Relaxed structures: MgCd6HgTe8

One point defect at a time was put into MgCd6HgTe8: Cd vacancy (site 2 of 6); Te vacancy (site 7 of 8); Hg interstitial. The perfect cell has 32 atoms. Its lattice was held, and the atoms relaxed.

A neutral Cd vacancy (site 2 of 6) in MgCd6HgTe8 (P1), 32-atom cell, relaxed in r2SCAN:
31
Lattice="7.6771 2.3174 -0.0033 0 9.2696 0 4.8786 -2.3174 15.7783" pbc="T T T"
Mg 7.662 2.302 0.087
Mg 7.651 6.953 0.115
Te 2.785 4.651 0.549
Te 2.777 9.26 0.536
Cd 3.599 2.317 2.012
Cd 3.575 6.957 2.1
Te 6.353 2.194 2.552
Te 6.351 7.121 2.589
Cd 6.93 4.647 3.818
Te 2.072 2.311 4.439
Te 1.891 6.973 4.385
Cd 2.862 -0.073 5.847
Cd 2.775 4.713 5.814
Te 5.674 9.248 6.142
Te 5.569 4.641 6.373
Cd 6.194 2.211 7.766
Cd 6.214 7.042 7.8
Te 9.036 2.318 8.313
Te 9.038 6.952 8.333
Hg 9.752 4.629 9.833
Hg 9.735 9.279 9.829
Te 4.892 2.301 10.326
Te 4.877 6.962 10.34
Cd 5.567 4.632 11.841
Cd 5.557 -0.003 11.882
Te 8.383 4.629 12.341
Te 8.38 -0.004 12.351
Cd 9.086 2.314 13.87
Cd 9.094 6.946 13.869
Te 11.889 2.317 14.389
Te 11.901 6.939 14.355

A neutral Cd vacancy (site 2 of 6) in MgCd6HgTe8 (P1), 32-atom cell, relaxed in PBEsol:
31
Lattice="7.6029 2.2962 -0.0038 0.0001 9.1843 0.0002 4.8303 -2.2957 15.6235" pbc="T T T"
Mg 7.577 2.279 0.114
Mg 7.574 6.894 0.154
Te 2.768 9.173 0.544
Te 2.785 4.609 0.566
Cd 3.588 2.292 2.006
Cd 3.55 6.896 2.103
Te 6.31 2.12 2.596
Te 6.297 7.107 2.637
Cd 6.854 4.604 3.767
Te 1.816 6.91 4.329
Te 2.047 2.287 4.393
Cd 2.737 4.679 5.746
Cd 2.84 -0.084 5.776
Te 5.639 9.157 6.019
Te 5.506 4.599 6.301
Cd 6.132 2.179 7.666
Cd 6.147 6.986 7.706
Te 8.946 2.296 8.212
Te 8.943 6.889 8.24
Hg 9.657 4.585 9.726
Hg 9.635 9.197 9.726
Te 4.847 2.277 10.207
Te 4.827 6.906 10.224
Cd 5.513 4.593 11.707
Cd 5.504 0.001 11.764
Te 8.298 -0.002 12.229
Te 8.3 4.587 12.213
Cd 8.994 2.297 13.735
Cd 9.005 6.881 13.732
Te 11.77 2.301 14.248
Te 11.787 6.872 14.202

A neutral Te vacancy (site 7 of 8) in MgCd6HgTe8 (P1), 32-atom cell, relaxed in r2SCAN:
31
Lattice="7.6771 2.3174 -0.0033 0 9.2696 0 4.8786 -2.3174 15.7783" pbc="T T T"
Te 2.76 4.496 0.43
Cd 3.469 1.682 1.231
Cd 3.622 6.352 2.281
Te 6.202 2.309 2.391
Te 6.336 6.933 2.432
Cd 7.093 4.572 3.919
Cd 6.933 9.303 3.909
Te 2.233 2.183 4.09
Te 2.059 6.937 4.501
Cd 2.791 4.451 5.778
Cd 2.785 0.094 5.935
Te 5.598 4.625 6.339
Te 5.596 9.295 6.414
Cd 6.307 2.353 7.906
Cd 6.29 6.94 7.867
Te 9.105 6.946 8.304
Te 9.097 2.45 8.447
Hg 9.759 9.301 9.815
Hg 9.741 4.802 10.093
Te 4.906 6.995 10.344
Te 4.917 2.397 10.397
Cd 5.671 0.048 11.808
Cd 5.636 4.713 11.883
Te 8.441 0.02 12.373
Te 8.379 4.961 12.6
Cd 9.038 2.449 13.709
Te 11.882 2.399 14.281
Te 11.821 6.993 14.335
Cd 8.822 7.283 14.553
Mg 12.226 0.06 15.686
Mg 4.886 2.383 15.745

A neutral Te vacancy (site 7 of 8) in MgCd6HgTe8 (P1), 32-atom cell, relaxed in PBEsol:
31
Lattice="7.6029 2.2962 -0.0038 0.0001 9.1843 0.0002 4.8303 -2.2957 15.6235" pbc="T T T"
Te 2.742 4.442 0.435
Cd 3.409 1.668 1.223
Te 6.12 2.275 2.348
Cd 3.585 6.297 2.271
Te 6.277 6.864 2.423
Cd 7.008 4.507 3.87
Cd 6.853 9.222 3.871
Te 2.205 2.154 4.032
Te 2.023 6.874 4.468
Cd 2.756 4.404 5.711
Cd 2.751 0.092 5.876
Te 5.537 4.575 6.272
Te 5.533 9.209 6.355
Cd 6.236 2.331 7.833
Cd 6.225 6.871 7.781
Te 9.014 6.879 8.218
Te 9.002 2.421 8.367
Hg 9.677 9.205 9.719
Hg 9.64 4.743 9.979
Te 4.864 6.93 10.243
Te 4.862 2.383 10.299
Cd 5.609 0.055 11.691
Cd 5.579 4.673 11.782
Te 8.354 0.025 12.249
Te 8.302 4.92 12.481
Cd 8.957 2.427 13.588
Te 11.769 2.377 14.133
Te 11.68 6.967 14.193
Cd 8.721 7.227 14.386
Mg 12.286 0.079 15.567
Mg 4.832 2.381 15.578

A neutral Hg interstitial in MgCd6HgTe8 (P1), 32-atom cell, relaxed in r2SCAN:
33
Lattice="7.6771 2.3174 -0.0033 0 9.2696 0 4.8786 -2.3174 15.7783" pbc="T T T"
Te 2.801 4.65 0.361
Te 2.826 9.391 0.388
Hg 0.656 7.028 1.417
Cd 3.463 2.403 1.917
Cd 3.551 6.999 1.902
Te 6.225 2.447 2.45
Te 6.273 6.961 2.456
Cd 6.937 4.688 3.989
Cd 6.895 9.359 4.01
Te 2.066 2.389 4.385
Te 2.103 7.019 4.457
Cd 2.753 0.096 5.882
Cd 2.782 4.678 5.884
Te 5.553 4.699 6.433
Te 5.528 9.339 6.435
Cd 6.264 2.381 7.882
Cd 6.26 7.021 7.879
Te 9.044 2.398 8.333
Te 9.046 7.005 8.326
Hg 9.715 4.707 9.844
Hg 9.77 9.331 9.758
Te 4.837 2.368 10.309
Te 4.868 7.045 10.325
Cd 5.545 4.692 11.726
Cd 5.544 0.088 11.815
Te 8.342 0.095 12.212
Te 8.321 4.682 12.292
Cd 9.117 2.356 13.71
Cd 9.024 7.055 13.662
Te 11.791 7.034 14.143
Te 11.879 2.388 14.304
Mg 4.861 -2.257 15.714
Mg 12.525 4.731 15.683

A neutral Hg interstitial in MgCd6HgTe8 (P1), 32-atom cell, relaxed in PBEsol:
33
Lattice="7.6029 2.2962 -0.0038 0.0001 9.1843 0.0002 4.8303 -2.2957 15.6235" pbc="T T T"
Te 2.784 4.614 0.369
Te 2.805 9.295 0.395
Hg 0.653 6.963 1.406
Cd 3.436 2.378 1.9
Cd 3.528 6.934 1.891
Te 6.17 2.416 2.44
Te 6.226 6.907 2.447
Cd 6.873 4.644 3.955
Cd 6.833 9.274 3.984
Te 2.048 2.367 4.341
Te 2.082 6.956 4.403
Cd 2.724 0.095 5.821
Cd 2.752 4.637 5.821
Te 5.495 4.655 6.37
Te 5.469 9.251 6.379
Cd 6.202 2.36 7.801
Cd 6.199 6.953 7.801
Te 8.955 2.372 8.248
Te 8.957 6.943 8.24
Hg 9.62 4.663 9.735
Hg 9.672 9.245 9.667
Te 4.787 2.353 10.203
Te 4.819 6.977 10.222
Cd 5.493 4.65 11.614
Cd 5.491 0.089 11.68
Te 8.256 0.092 12.095
Te 8.24 4.643 12.165
Cd 8.931 6.988 13.533
Cd 9.011 2.339 13.572
Te 11.673 6.972 14.004
Te 11.751 2.367 14.135
Mg 12.401 4.679 15.525
Mg 12.411 0.071 15.554
